Trigonal Al5InP5As from first principles

Al5InP5As was derived from Ga6P5As (R3; itself made from GaP by substitution) by replacing Ga by In, then replacing 83.3% of the In by Al in an ordered pattern.

VASP relaxed the cell in PBE, with PBE PAW potentials (Al, P, As, In_d), a 450 eV cutoff, Gaussian smearing of 0.02 eV. That geometry also served for the hybrid HSE06@PBE (GPAW). A copy was also relaxed with the machine-learned potential PET-OMAD-S.

Computing times, on virtual CPUs of a shared server
Method | k-points | One run
PBE (VASP) | 5×5×5 | not given
HSE06@PBE (GPAW) | 3×3×3 | 2.3 min on 2 CPUs
PET-OMAD-S | n/a | under 1 s on 1 CPU
One run is the wall time to compute the 12-atom cell from scratch, at fixed geometry with those k-points, plus any analysis of its bands, orbitals and charges, which differs between methods.

The HSE06@PBE k-mesh misses a band edge, which was reached by a step of 0.41 eV along the PBE bands. The formation energy's elemental references include orthorhombic P. In PBE, the conduction edge lies off the points of symmetry and was only roughly located, which at times puts the electron mass 10% or more off.

data_Al5InP5As
_symmetry_space_group_name_H-M 'R3'
_symmetry_Int_Tables_number 146
_cell_length_a 6.859
_cell_length_b 6.859
_cell_length_c 19.528
_cell_angle_alpha 90
_cell_angle_beta 90
_cell_angle_gamma 120
loop_
_atom_site_label
_atom_site_fract_x
_atom_site_fract_y
_atom_site_fract_z
P1 0.3365 0.0183 0.0437
P2 0 0 0.2014
P3 0 0 0.5412
Al1 0.0047 0.3349 0.1659
Al2 0 0 0.0047
In1 0 0 0.3321
Al3 0 0 0.6658
As1 0 0 0.8778

At 0 K, PET-OMAD-S finds no imaginary vibration at the zone centre. Its PBE energy of mixing from In6P5As and Al6P5As in the R3 structure is +6 meV/atom.

Property | Method and value
Band gap (eV) | PBE gives 1.86, HSE06@PBE gives 2.59
Formation energy (eV/atom) | PBE gives −0.532, PET-OMAD-S gives −0.478
Volume per atom (Å³) | PBE gives 22.10, PET-OMAD-S gives 21.59
Bulk modulus (GPa) | PET-OMAD-S gives 77
Harmonic-mean electron mass (m_e) | PBE gives 0.339

In PBE the gap is indirect; the valence edge is mainly P p.